Crystal record: Cu4ZnAl (P-1)

Cu4ZnAl was modelled from Cu4ZnGa (C2/m) by replacing Ga by Ge, then replacing Ge by Al.

r2SCAN: meta-GGA DFT (VASP), gave the structure
PET-OMat-S: machine-learned potential, relaxed for itself

Computing times, on virtual CPUs of a shared Intel Xeon server
Method | k-points | One run
r2SCAN (VASP) | 14×8×6 | not given
r2SCAN (GPAW) | 14×8×6 | 4.3 min on 8 CPUs
PET-OMat-S | n/a | under 1 s on 1 CPU
One run is the wall time to compute the 6-atom cell from scratch, at fixed geometry with those k-points, plus any analysis of its bands, orbitals and charges, which differs between methods.

To within 0.02 Å, the relaxed crystal has the higher symmetry C2/m. In a test of crystals so near a higher symmetry, about one in twenty had stopped over 1 meV per atom short of its minimum. The density of states is a broadened average over interpolated bands, and can be 20% or more from the value at the Fermi level itself.

data_Cu4ZnAl
_symmetry_space_group_name_H-M 'P-1'
_symmetry_Int_Tables_number 2
_cell_length_a 2.681
_cell_length_b 4.513
_cell_length_c 6.676
_cell_angle_alpha 74.07
_cell_angle_beta 78.45
_cell_angle_gamma 72.78
loop_
_atom_site_label
_atom_site_fract_x
_atom_site_fract_y
_atom_site_fract_z
Cu1 0.6682 0.4965 0.1671
Cu2 0.6665 0.0014 0.6656
Zn1 0 0 0
Al1 0 0.5 0.5

At 0 K, PET-OMat-S finds no imaginary vibration in a supercell of 48 atoms.

Property | Method and value
Formation energy (eV/atom) | r2SCAN gives −0.143, PET-OMat-S gives −0.133
Volume per atom (Å³) | r2SCAN gives 12.26, PET-OMat-S gives 12.61
Bulk modulus (GPa) | PET-OMat-S gives 124
Density of states at E_F (states/eV per atom) | r2SCAN gives 0.25

It has no band gap in r2SCAN, and the states at the Fermi level are mainly Cu d and Cu p.